Relaxed structures: BaNi3Ge2

In BaNi3Ge2, one Ge atom in 12 was replaced by Ga or In. All runs used one cell of 36 atoms, in which the atoms and the lattice relaxed.

BaNi3Ge2 (P63/mmc), relaxed in r2SCAN:
{"group": "P6_3/mmc", "cell": {"a": 4.03, "c": 15.128}, "sites": [["Ba", "2b", 0, 0, 0.25], ["Ge", "4f", "1/3", "2/3", 0.0915], ["Ni", "2a", 0, 0, 0], ["Ni", "4f", "1/3", "2/3", 0.5637]]}

BaNi3Ge2 (P63/mmc), relaxed in PBEsol:
{"group": "P6_3/mmc", "cell": {"a": 4.009, "c": 14.913}, "sites": [["Ba", "2b", 0, 0, 0.25], ["Ge", "4f", "1/3", "2/3", 0.093], ["Ni", "2a", 0, 0, 0], ["Ni", "4f", "1/3", "2/3", 0.5644]]}

BaNi3Ge2 (P63/mmc), relaxed in HSE06:
{"group": "P6_3/mmc", "cell": {"a": 4.043, "c": 15.019}, "sites": [["Ba", "2b", 0, 0, 0.25], ["Ge", "4f", "1/3", "2/3", 0.5877], ["Ni", "2a", 0, 0, 0], ["Ni", "4f", "1/3", "2/3", 0.068]]}

BaNi3Ge2 (P63/mmc), relaxed in HSEsol:
{"group": "P6_3/mmc", "cell": {"a": 3.997, "c": 14.881}, "sites": [["Ba", "2b", 0, 0, 0.25], ["Ge", "4f", "1/3", "2/3", 0.088], ["Ni", "2a", 0, 0, 0], ["Ni", "4f", "1/3", "2/3", 0.5678]]}

Ga substituting for Ge in BaNi3Ge2 (P63/mmc), 1 in 12, relaxed in r2SCAN:
{"group": "P31m", "cell": {"a": 6.979, "c": 15.161}, "sites": [["Ba", "3c", 0, 0.6678, 0.2501], ["Ba", "3c", 0, 0.6698, 0.7509], ["Ga", "1a", 0, 0, 0.5834], ["Ge", "1a", 0, 0, 0.9106], ["Ge", "2b", "1/3", "2/3", 0.5953], ["Ge", "2b", "1/3", "2/3", 0.9082], ["Ge", "3c", 0, 0.334, 0.0915], ["Ge", "3c", 0, 0.3351, 0.4085], ["Ni", "1a", 0, 0, 0.0654], ["Ni", "1a", 0, 0, 0.4257], ["Ni", "2b", "1/3", "2/3", 0.0631], ["Ni", "2b", "1/3", "2/3", 0.4408], ["Ni", "3c", 0, 0.3346, 0.9366], ["Ni", "3c", 0, 0.3417, 0.5632], ["Ni", "3c", 0, 0.668, 0.0003], ["Ni", "3c", 0, 0.6749, 0.499]]}

Ga substituting for Ge in BaNi3Ge2 (P63/mmc), 1 in 12, relaxed in PBEsol:
{"group": "P31m", "cell": {"a": 6.944, "c": 14.939}, "sites": [["Ba", "3c", 0, 0.668, 0.2502], ["Ba", "3c", 0, 0.6716, 0.7508], ["Ga", "1a", 0, 0, 0.5835], ["Ge", "1a", 0, 0, 0.9104], ["Ge", "2b", "1/3", "2/3", 0.5974], ["Ge", "2b", "1/3", "2/3", 0.9059], ["Ge", "3c", 0, 0.3344, 0.093], ["Ge", "3c", 0, 0.3357, 0.4073], ["Ni", "1a", 0, 0, 0.0674], ["Ni", "1a", 0, 0, 0.4235], ["Ni", "2b", "1/3", "2/3", 0.063], ["Ni", "2b", "1/3", "2/3", 0.4406], ["Ni", "3c", 0, 0.3354, 0.9359], ["Ni", "3c", 0, 0.3423, 0.5641], ["Ni", "3c", 0, 0.6689, 0.0002], ["Ni", "3c", 0, 0.6752, 0.499]]}

Ga substituting for Ge in BaNi3Ge2 (P63/mmc), 1 in 12, relaxed in HSE06:
{"group": "P31m", "cell": {"a": 7.001, "c": 15.062}, "sites": [["Ba", "3c", 0, 0.6671, 0.25], ["Ba", "3c", 0, 0.6686, 0.7512], ["Ga", "1a", 0, 0, 0.5803], ["Ge", "1a", 0, 0, 0.9141], ["Ge", "2b", "1/3", "2/3", 0.5912], ["Ge", "2b", "1/3", "2/3", 0.9124], ["Ge", "3c", 0, 0.3337, 0.0876], ["Ge", "3c", 0, 0.3339, 0.4123], ["Ni", "1a", 0, 0, 0.0692], ["Ni", "1a", 0, 0, 0.4218], ["Ni", "2b", "1/3", "2/3", 0.0678], ["Ni", "2b", "1/3", "2/3", 0.4357], ["Ni", "3c", 0, 0.3339, 0.9322], ["Ni", "3c", 0, 0.3401, 0.5678], ["Ni", "3c", 0, 0.6672, 0.0003], ["Ni", "3c", 0, 0.6726, 0.4988]]}

Ga substituting for Ge in BaNi3Ge2 (P63/mmc), 1 in 12, relaxed in HSEsol:
{"group": "P31m", "cell": {"a": 6.921, "c": 14.915}, "sites": [["Ba", "3c", 0, 0.6672, 0.25], ["Ba", "3c", 0, 0.6699, 0.7511], ["Ga", "1a", 0, 0, 0.5798], ["Ge", "1a", 0, 0, 0.9145], ["Ge", "2b", "1/3", "2/3", 0.5915], ["Ge", "2b", "1/3", "2/3", 0.9118], ["Ge", "3c", 0, 0.3339, 0.0878], ["Ge", "3c", 0, 0.3342, 0.4123], ["Ni", "1a", 0, 0, 0.0697], ["Ni", "1a", 0, 0, 0.4215], ["Ni", "2b", "1/3", "2/3", 0.0673], ["Ni", "2b", "1/3", "2/3", 0.4358], ["Ni", "3c", 0, 0.3342, 0.9322], ["Ni", "3c", 0, 0.34, 0.568], ["Ni", "3c", 0, 0.6676, 0.0002], ["Ni", "3c", 0, 0.6726, 0.4989]]}

In substituting for Ge in BaNi3Ge2 (P63/mmc), 1 in 12, relaxed in r2SCAN:
{"group": "P31m", "cell": {"a": 7.005, "c": 15.252}, "sites": [["Ba", "3c", 0, 0.6586, 0.7558], ["Ba", "3c", 0, 0.6677, 0.2494], ["Ge", "1a", 0, 0, 0.9082], ["Ge", "2b", "1/3", "2/3", 0.5959], ["Ge", "2b", "1/3", "2/3", 0.9128], ["Ge", "3c", 0, 0.3328, 0.092], ["Ge", "3c", 0, 0.3346, 0.4068], ["In", "1a", 0, 0, 0.5914], ["Ni", "1a", 0, 0, 0.0621], ["Ni", "1a", 0, 0, 0.4196], ["Ni", "2b", "1/3", "2/3", 0.0664], ["Ni", "2b", "1/3", "2/3", 0.4414], ["Ni", "3c", 0, 0.331, 0.9385], ["Ni", "3c", 0, 0.3562, 0.5587], ["Ni", "3c", 0, 0.6643, 0.0018], ["Ni", "3c", 0, 0.6782, 0.4923]]}

In substituting for Ge in BaNi3Ge2 (P63/mmc), 1 in 12, relaxed in PBEsol:
{"group": "P31m", "cell": {"a": 6.968, "c": 15.034}, "sites": [["Ba", "3c", 0, 0.6566, 0.7558], ["Ba", "3c", 0, 0.6678, 0.2494], ["Ge", "1a", 0, 0, 0.9049], ["Ge", "2b", "1/3", "2/3", 0.5977], ["Ge", "2b", "1/3", "2/3", 0.9122], ["Ge", "3c", 0, 0.3322, 0.0935], ["Ge", "3c", 0, 0.3353, 0.4051], ["In", "1a", 0, 0, 0.5932], ["Ni", "1a", 0, 0, 0.0609], ["Ni", "1a", 0, 0, 0.419], ["Ni", "2b", "1/3", "2/3", 0.0679], ["Ni", "2b", "1/3", "2/3", 0.4412], ["Ni", "3c", 0, 0.3298, 0.9377], ["Ni", "3c", 0, 0.3559, 0.559], ["Ni", "3c", 0, 0.6631, 0.0018], ["Ni", "3c", 0, 0.6785, 0.4923]]}

In substituting for Ge in BaNi3Ge2 (P63/mmc), 1 in 12, relaxed in HSE06:
{"group": "P31m", "cell": {"a": 7.03, "c": 15.147}, "sites": [["Ba", "3c", 0, 0.6582, 0.7559], ["Ba", "3c", 0, 0.6672, 0.2493], ["Ge", "1a", 0, 0, 0.9123], ["Ge", "2b", "1/3", "2/3", 0.5917], ["Ge", "2b", "1/3", "2/3", 0.9165], ["Ge", "3c", 0, 0.3328, 0.0882], ["Ge", "3c", 0, 0.3331, 0.4104], ["In", "1a", 0, 0, 0.5893], ["Ni", "1a", 0, 0, 0.0669], ["Ni", "1a", 0, 0, 0.4165], ["Ni", "2b", "1/3", "2/3", 0.0705], ["Ni", "2b", "1/3", "2/3", 0.4358], ["Ni", "3c", 0, 0.3317, 0.9341], ["Ni", "3c", 0, 0.3544, 0.5632], ["Ni", "3c", 0, 0.6648, 0.0018], ["Ni", "3c", 0, 0.6752, 0.4923]]}

In substituting for Ge in BaNi3Ge2 (P63/mmc), 1 in 12, relaxed in HSEsol:
{"group": "P31m", "cell": {"a": 6.947, "c": 15.004}, "sites": [["Ba", "3c", 0, 0.6572, 0.7558], ["Ba", "3c", 0, 0.6673, 0.2493], ["Ge", "1a", 0, 0, 0.9115], ["Ge", "2b", "1/3", "2/3", 0.5918], ["Ge", "2b", "1/3", "2/3", 0.9165], ["Ge", "3c", 0, 0.3327, 0.0884], ["Ge", "3c", 0, 0.3334, 0.4102], ["In", "1a", 0, 0, 0.5898], ["Ni", "1a", 0, 0, 0.0662], ["Ni", "1a", 0, 0, 0.4171], ["Ni", "2b", "1/3", "2/3", 0.0706], ["Ni", "2b", "1/3", "2/3", 0.4359], ["Ni", "3c", 0, 0.3314, 0.9342], ["Ni", "3c", 0, 0.3539, 0.563], ["Ni", "3c", 0, 0.6645, 0.0018], ["Ni", "3c", 0, 0.6751, 0.4926]]}
